Relaxed structures: HfTiNb2N4

One point defect at a time was put into HfTiNb2N4: N vacancy (next to 2 Hf, 2 Nb and 2 Ti); Ti vacancy. The perfect cell has 32 atoms. Its lattice was held, and the atoms relaxed.

HfTiNb2N4 (Pmm2), relaxed in PBEsol (VASP):
{"group": "Pmm2", "cell": {"a": 2.992, "b": 5.368, "c": 5.168}, "sites": [["Hf", "1a", 0, 0, 0.335], ["N", "2g", 0, 0.2543, 0.995], ["N", "2h", 0.5, 0.2569, 0.5042], ["Nb", "1c", 0.5, 0, 0.8321], ["Nb", "1d", 0.5, 0.5, 0.1672], ["Ti", "1b", 0, 0.5, 0.6673]]}

A neutral N vacancy (next to 2 Hf, 2 Nb and 2 Ti) in HfTiNb2N4 (Pmm2), 32-atom cell, relaxed in PBEsol (VASP):
31
Lattice="0 5.3678 5.1676 0 -5.3678 5.1676 5.984 0 5.1676" pbc="T T T"
Hf 0.007 0.013 1.74
Ti 0.008 -2.69 3.437
Nb 1.496 0.011 4.32
Nb 4.509 -0.013 4.298
N 3.001 -1.366 5.12
N 3.008 1.359 5.149
N 0 3.998 5.146
Nb 1.496 -2.672 5.991
Nb 1.496 2.678 6.018
Hf 3.005 0 6.892
N 4.495 -3.992 7.778
N 1.496 -3.911 7.785
N 4.502 -1.38 7.774
N 1.496 1.352 7.76
N 4.481 1.376 7.778
N 1.496 3.995 7.77
N 4.474 3.987 7.774
Ti 3.036 -2.709 8.631
Ti 2.984 2.678 8.604
Ti 5.94 2.659 8.631
Nb 1.496 -0.009 9.493
Nb 4.467 -0.013 9.465
N 5.976 -4.002 10.308
N 2.992 -1.37 10.314
N 5.975 -1.366 10.288
N 3 1.365 10.308
N 5.968 1.359 10.317
Nb 4.504 -2.67 11.209
Nb 4.472 2.698 11.209
Hf 2.985 0.013 12.075
Hf 5.971 0 12.059

A neutral Ti vacancy in HfTiNb2N4 (Pmm2), 32-atom cell, relaxed in PBEsol (VASP):
{"group": "Fmm2", "cell": {"a": 10.736, "b": 11.968, "c": 10.335}, "sites": [["Hf", "8b", 0.25, 0.25, 0.0852], ["Hf", "8d", 0.243, 0, 0.5781], ["N", "8d", 0.1225, 0, 0.7522], ["N", "8d", 0.1265, 0, 0.2433], ["N", "16e", 0.1218, 0.2496, 0.2544], ["N", "16e", 0.1223, 0.1244, 0.9973], ["N", "16e", 0.1236, 0.1314, 0.5014], ["Nb", "8c", 0, 0.1206, 0.1664], ["Nb", "8c", 0, 0.1275, 0.6622], ["Nb", "16e", 0.2462, 0.1233, 0.3349], ["Ti", "4a", 0, 0, 0.9157], ["Ti", "8c", 0, 0.2484, 0.4204]]}
